Cd5Pb2Se7 (R3m)

This crystal was modelled from Cd5Zn2Se7 (R3m; itself made from CdSe by substitution) by replacing Zn by Pb.

Method
Structure relaxed by r2SCAN in the program VASP. Also run on that structure: the hybrid HSE06 (VASP).

Computing times, on virtual CPUs of a shared Intel Xeon server
Method | k-points | One run
r2SCAN (VASP) | 7×7×7 | 8.6 min on 16 CPUs
TASK (VASP) | 7×7×7 | 6.6 min on 12 CPUs
HSE06 (VASP) | 4×4×4 | 70 min on 16 CPUs
One run is the wall time to compute the 14-atom cell from scratch, at fixed geometry with those k-points, plus any analysis of its bands, orbitals and charges, which differs between methods. Semilocal runs correct the energies, forces and stresses of HSE06 (VASP) for a coarse k-mesh, and a single run's time leaves them out.

An atom moved by 0.9 Å as the cell relaxed, so its bonds may not be those that it was built with. A machine-learned potential finds that this structure, once disturbed, distorts and gains at least 42 meV per atom. Spin-orbit coupling is left out of the properties listed below, though the crystal holds Pb. The HSE06 k-mesh is coarse, which can put its gap about 0.05 eV off.

Structure
data_Cd5Pb2Se7
_symmetry_space_group_name_H-M 'R3m'
_symmetry_Int_Tables_number 160
_cell_length_a 4.368
_cell_length_b 4.368
_cell_length_c 80.392
_cell_angle_alpha 90
_cell_angle_beta 90
_cell_angle_gamma 120
loop_
_atom_site_label
_atom_site_fract_x
_atom_site_fract_y
_atom_site_fract_z
Pb1 0 0 0.575
Pb2 0 0 0.1406
Se1 0 0 0.3252
Se2 0 0 0.6142
Se3 0 0 0.8908
Se4 0 0 0.1798
Se5 0 0 0.4564
Se6 0 0 0.7461
Se7 0 0 0.0356
Cd1 0 0 0.002
Cd2 0 0 0.2917
Cd3 0 0 0.8573
Cd4 0 0 0.4228
Cd5 0 0 0.7125

Stability
At 0 K, the machine-learned potential PET-MAD-S 1.6 finds it unstable, with imaginary vibration at the zone centre (down to 27i cm⁻¹).

Properties
Band gap (eV): r2SCAN gives 1.13, HSE06 gives 1.52
Formation energy (eV/atom): r2SCAN gives −0.646
Volume per atom (Å³): r2SCAN gives 31.63
Harmonic-mean electron mass (m_e): r2SCAN gives 0.223

In r2SCAN the gap is indirect; the valence edge is mainly Se p. TASK in the program VASP disagrees on the band gap, giving 1.98 eV. PBEsol in the program VASP disagrees on the band gap, giving 0.69 eV. mBJ in the program VASP has no result, as it failed a test of convergence.